Crystal record: Cd4As5P3 (P1)

Cd4As5P3 was derived from CdP2 (Pna21) by replacing 62.5% of the P by As in an ordered pattern.

HSE06: hybrid DFT (VASP), gave the structure
r2SCAN: meta-GGA DFT (VASP), relaxed for itself
SevenNet-l3i5: machine-learned potential, relaxed for itself

Computing times, on virtual CPUs of a shared Intel Xeon server
Method | k-points | One run
HSE06 (VASP) | 2×3×3 | not given
r2SCAN (VASP) | 3×5×5 | not given
GLLB-SC (GPAW) | 3×5×5 | 4.3 min on 2 CPUs
mTASK (VASP) | 3×5×5 | not given
HSEsol (VASP) | 2×3×3 | not given
SevenNet-l3i5 | n/a | under 1 s on 1 CPU
One run is the wall time to compute the 12-atom cell from scratch, at fixed geometry with those k-points, plus any analysis of its bands, orbitals and charges, which differs between methods. Semilocal runs correct the energies, forces and stresses of HSE06 (VASP) for a coarse k-mesh, and a single run's time leaves them out.

The formation energy's elemental references include orthorhombic P. The HSE06 k-mesh is coarse, which can put its gap about 0.05 eV off.

The crystal is triclinic, P1 (No. 1), with a = 5.444 Å, b = 5.598 Å, c = 10.259 Å, α = 90.0°, β = 90.0°, γ = 90.0°. Its sites are As (0.847, 0.738, 0.0055), (0.649, 0.429, 0.1273), (0.164, 0.557, 0.8716), (0.156, 0.935, 0.3767), (0.656, 0.066, 0.6237); P (0.345, 0.265, 0.9947), (0.346, 0.229, 0.4947), (0.845, 0.771, 0.5051); Cd (0.007, 0.107, 0.1492), (0.496, 0.906, 0.8523), (0.502, 0.593, 0.3578), (0.003, 0.405, 0.6413).

At 0 K, SevenNet-l3i5 finds no imaginary vibration in a supercell of 48 atoms. Its HSE06 energy of mixing from CdP2 and CdAs2 in the Pna21 structure is +21 meV/atom.

Band gap (eV): HSE06 gives 1.91, r2SCAN gives 1.45
Formation energy (eV/atom): HSE06 gives −0.149, r2SCAN gives −0.143, SevenNet-l3i5 gives −0.090
Volume per atom (Å³): HSE06 gives 26.06, r2SCAN gives 26.01, SevenNet-l3i5 gives 27.25
Bulk modulus (GPa): SevenNet-l3i5 gives 46
Harmonic-mean electron mass (m_e): r2SCAN gives 0.518
Harmonic-mean hole mass (m_e): r2SCAN gives 0.61

In HSE06 the gap is indirect.